Crystal record: Hf2V2SSe7 (P3m1)

Hf2V2SSe7 was derived from Ti2Mo2SSe7 (P3m1; itself made from MoSe2 by substitution) by replacing Mo by V, then replacing Ti by Hf.

How was it computed?
The geometry is from r2SCAN+D3(BJ) (VASP, 500 eV cutoff) under symmetry constraints. Single-point runs followed with SOGGA (VASP).

Computing times, on virtual CPUs of a shared Intel Xeon server
Method | k-points | One run
r2SCAN+D3(BJ) (VASP) | 12×12×2 | not given
r2SCAN+D3(BJ) (GPAW) | 12×12×2 | 13 min on 8 CPUs
SOGGA (VASP) | 12×12×2 | not given
HSE06+D3(BJ) (VASP) | 7×7×1 | not given
PBEsol+DMFT (w2dynamics) | 12×12×2 | not given
One run is the wall time to compute the 12-atom cell from scratch, at fixed geometry with those k-points, plus any analysis of its bands, orbitals and charges, which differs between methods. DMFT's k-points and times are for primitive cells, which can have fewer atoms, and one run covers its bands and all the iterations of its loop.

r2SCAN+D3(BJ) tends to overstate a metal's moments. The formation energy's elemental references include the S8 molecule. SOGGA is a GGA for solids, which keeps the gradient expansion to second order. The density of states is a broadened average over interpolated bands, and can be 20% or more from the value at the Fermi level itself. The spins were started parallel, and another order may lie lower.

Where are the atoms?
Trigonal, P3m1 (No. 156), with a = 3.497 Å, c = 25.352 Å
S 1b (1/3, 2/3, 0.6839)
Hf 1b (1/3, 2/3, 0.3769), 1b (1/3, 2/3, 0.8714)
Se 1a (0, 0, 0.4439), 1b (1/3, 2/3, 0.1847), 1a (0, 0, 0.3098), 1b (1/3, 2/3, 0.0632), 1a (0, 0, 0.9385), 1a (0, 0, 0.8045), 1b (1/3, 2/3, 0.5683)
V 1a (0, 0, 0.1239), 1a (0, 0, 0.6309)

What does the calculation predict?
Property | Method and value
Formation energy (eV/atom) | r2SCAN+D3(BJ) gives −1.063
Spin moment per atom (μB) | r2SCAN+D3(BJ) gives 0.17, SOGGA gives 0.14
Volume per atom (Å³) | r2SCAN+D3(BJ) gives 22.38
Density of states within 0.4 eV of E_F (states/eV per atom) | r2SCAN+D3(BJ) gives 0.23, SOGGA gives 0.43

It has no band gap in r2SCAN+D3(BJ), and the states at the Fermi level are mainly V d. Dynamical mean-field theory (PBEsol+DMFT in w2dynamics; U = 4.9 eV and J = 0.64 eV on V d; a static U of 3 eV on S p and 3 eV on Se p) describes the paramagnet at 600 K. Such results depend on U and J, and some true Mott insulators stay metals. The paramagnet is a metal whose quasiparticles are damped, so its mass enhancement is rough. It has a mass enhancement of 1.7 and unscreened d moments of up to 0.7 μB.